Relaxed structures: PbS2

A uniaxial stress strained PbS2 along [100]. Positive strain is tensile. The atoms and the rest of the lattice relaxed, so that the only stress is the imposed one.

PbS2 (I4/mcm), relaxed in HSE06 (our DFT code):
{"group": "I4/mcm", "cell": {"a": 6.131, "c": 7.571}, "sites": [["Pb", "4a", 0, 0, 0.25], ["S", "8h", 0.1195, 0.3805, 0]]}

PbS2 (I4/mcm), relaxed in LDA (VASP):
{"group": "I4/mcm", "cell": {"a": 6.023, "c": 7.376}, "sites": [["Pb", "4a", 0, 0, 0.25], ["S", "8h", 0.1216, 0.3784, 0]]}

PbS2 (I4/mcm), relaxed in r2SCAN+SOC (our DFT code):
{"group": "I4/mcm", "cell": {"a": 6.157, "c": 7.538}, "sites": [["Pb", "4a", 0, 0, 0.25], ["S", "8h", 0.1189, 0.3811, 0]]}

PbS2 (I4/mcm), relaxed in r2SCANh (VASP):
{"group": "I4/mcm", "cell": {"a": 6.136, "c": 7.545}, "sites": [["Pb", "4a", 0, 0, 0.25], ["S", "8h", 0.1189, 0.3811, 0]]}

PbS2 (I4/mcm), +1.2% uniaxial strain along [100], relaxed in HSE06 (our DFT code):
{"group": "Ibam", "cell": {"a": 6.084, "b": 6.205, "c": 7.559}, "sites": [["Pb", "4a", 0, 0, 0.25], ["S", "8j", 0.1196, 0.3811, 0.5]]}

PbS2 (I4/mcm), +1.2% uniaxial strain along [100], relaxed in PBEsol (our DFT code):
{"group": "Ibam", "cell": {"a": 6.028, "b": 6.144, "c": 7.442}, "sites": [["Pb", "4a", 0, 0, 0.25], ["S", "8j", 0.1211, 0.3792, 0.5]]}

PbS2 (I4/mcm), +1.2% uniaxial strain along [100], relaxed in r2SCAN (our DFT code):
{"group": "Ibam", "cell": {"a": 6.103, "b": 6.226, "c": 7.543}, "sites": [["Pb", "4a", 0, 0, 0.25], ["S", "8j", 0.1196, 0.3811, 0.5]]}

PbS2 (I4/mcm), +1.2% uniaxial strain along [100], relaxed in r2SCAN+SOC (our DFT code):
{"group": "Ibam", "cell": {"a": 6.107, "b": 6.231, "c": 7.527}, "sites": [["Pb", "4a", 0, 0, 0.25], ["S", "8j", 0.1191, 0.3817, 0.5]]}

PbS2 (I4/mcm), +1.2% uniaxial strain along [100], relaxed in LDA (CP2K):
{"group": "Ibam", "cell": {"a": 5.963, "b": 6.081, "c": 7.333}, "sites": [["Pb", "4a", 0, 0, 0.25], ["S", "8j", 0.1219, 0.3786, 0.5]]}

PbS2 (I4/mcm), +2.4% uniaxial strain along [100], relaxed in HSE06 (our DFT code):
{"group": "Ibam", "cell": {"a": 6.038, "b": 6.279, "c": 7.551}, "sites": [["Pb", "4a", 0, 0, 0.25], ["S", "8j", 0.1198, 0.3817, 0.5]]}

PbS2 (I4/mcm), +2.4% uniaxial strain along [100], relaxed in PBEsol (our DFT code):
{"group": "Ibam", "cell": {"a": 5.984, "b": 6.217, "c": 7.431}, "sites": [["Pb", "4a", 0, 0, 0.25], ["S", "8j", 0.121, 0.3796, 0.5]]}

PbS2 (I4/mcm), +2.4% uniaxial strain along [100], relaxed in r2SCAN (our DFT code):
{"group": "Ibam", "cell": {"a": 6.058, "b": 6.3, "c": 7.534}, "sites": [["Pb", "4a", 0, 0, 0.25], ["S", "8j", 0.1197, 0.3817, 0.5]]}

PbS2 (I4/mcm), +2.4% uniaxial strain along [100], relaxed in r2SCAN+SOC (our DFT code):
{"group": "Ibam", "cell": {"a": 6.06, "b": 6.305, "c": 7.519}, "sites": [["Pb", "4a", 0, 0, 0.25], ["S", "8j", 0.1193, 0.3823, 0.5]]}

PbS2 (I4/mcm), +2.4% uniaxial strain along [100], relaxed in LDA (CP2K):
{"group": "Ibam", "cell": {"a": 5.92, "b": 6.153, "c": 7.32}, "sites": [["Pb", "4a", 0, 0, 0.25], ["S", "8j", 0.1218, 0.3791, 0.5]]}

PbS2 (I4/mcm), +3.6% uniaxial strain along [100], relaxed in HSE06 (our DFT code):
{"group": "Ibam", "cell": {"a": 5.994, "b": 6.352, "c": 7.547}, "sites": [["Pb", "4a", 0, 0, 0.25], ["S", "8j", 0.1199, 0.3823, 0.5]]}

PbS2 (I4/mcm), +3.6% uniaxial strain along [100], relaxed in PBEsol (our DFT code):
{"group": "Ibam", "cell": {"a": 5.937, "b": 6.29, "c": 7.431}, "sites": [["Pb", "4a", 0, 0, 0.25], ["S", "8j", 0.1209, 0.38, 0.5]]}

PbS2 (I4/mcm), +3.6% uniaxial strain along [100], relaxed in r2SCAN (our DFT code):
{"group": "Ibam", "cell": {"a": 6.013, "b": 6.374, "c": 7.528}, "sites": [["Pb", "4a", 0, 0, 0.25], ["S", "8j", 0.1198, 0.3822, 0.5]]}

PbS2 (I4/mcm), +3.6% uniaxial strain along [100], relaxed in LDA (VASP):
{"group": "Ibam", "cell": {"a": 5.903, "b": 6.24, "c": 7.325}, "sites": [["Pb", "4a", 0, 0, 0.25], ["S", "8j", 0.1207, 0.3793, 0.5]]}

PbS2 (I4/mcm), +3.6% uniaxial strain along [100], relaxed in SCAN+rVV10 (VASP):
{"group": "Ibam", "cell": {"a": 5.983, "b": 6.34, "c": 7.462}, "sites": [["Pb", "4a", 0, 0, 0.25], ["S", "8j", 0.1194, 0.3817, 0.5]]}

PbS2 (I4/mcm), +3.6% uniaxial strain along [100], relaxed in r2SCAN+SOC (our DFT code):
{"group": "Ibam", "cell": {"a": 6.015, "b": 6.379, "c": 7.514}, "sites": [["Pb", "4a", 0, 0, 0.25], ["S", "8j", 0.1194, 0.3829, 0.5]]}

PbS2 (I4/mcm), +3.6% uniaxial strain along [100], relaxed in r2SCANh (VASP):
{"group": "Ibam", "cell": {"a": 5.997, "b": 6.357, "c": 7.52}, "sites": [["Pb", "4a", 0, 0, 0.25], ["S", "8j", 0.1192, 0.3828, 0.5]]}

PbS2 (I4/mcm), +3.6% uniaxial strain along [100], other dimensions held, relaxed in HSE06 (our DFT code):
{"group": "Ibam", "cell": {"a": 6.132, "b": 6.352, "c": 7.569}, "sites": [["Pb", "4a", 0, 0, 0.25], ["S", "8j", 0.1187, 0.3832, 0.5]]}

PbS2 (I4/mcm), +3.6% uniaxial strain along [100], other dimensions held, relaxed in PBEsol (our DFT code):
{"group": "Ibam", "cell": {"a": 6.071, "b": 6.29, "c": 7.461}, "sites": [["Pb", "4a", 0, 0, 0.25], ["S", "8j", 0.12, 0.3811, 0.5]]}

PbS2 (I4/mcm), +3.6% uniaxial strain along [100], other dimensions held, relaxed in r2SCAN (our DFT code):
{"group": "Ibam", "cell": {"a": 6.152, "b": 6.374, "c": 7.554}, "sites": [["Pb", "4a", 0, 0, 0.25], ["S", "8j", 0.1186, 0.3831, 0.5]]}

PbS2 (I4/mcm), +3.6% uniaxial strain along [100], other dimensions held, relaxed in r2SCAN+SOC (our DFT code):
{"group": "Ibam", "cell": {"a": 6.157, "b": 6.379, "c": 7.537}, "sites": [["Pb", "4a", 0, 0, 0.25], ["S", "8j", 0.1181, 0.3838, 0.5]]}

PbS2 (I4/mcm), +3.6% uniaxial strain along [100], other dimensions held, relaxed in LDA (CP2K):
{"group": "Ibam", "cell": {"a": 6.009, "b": 6.225, "c": 7.348}, "sites": [["Pb", "4a", 0, 0, 0.25], ["S", "8j", 0.1208, 0.3806, 0.5]]}
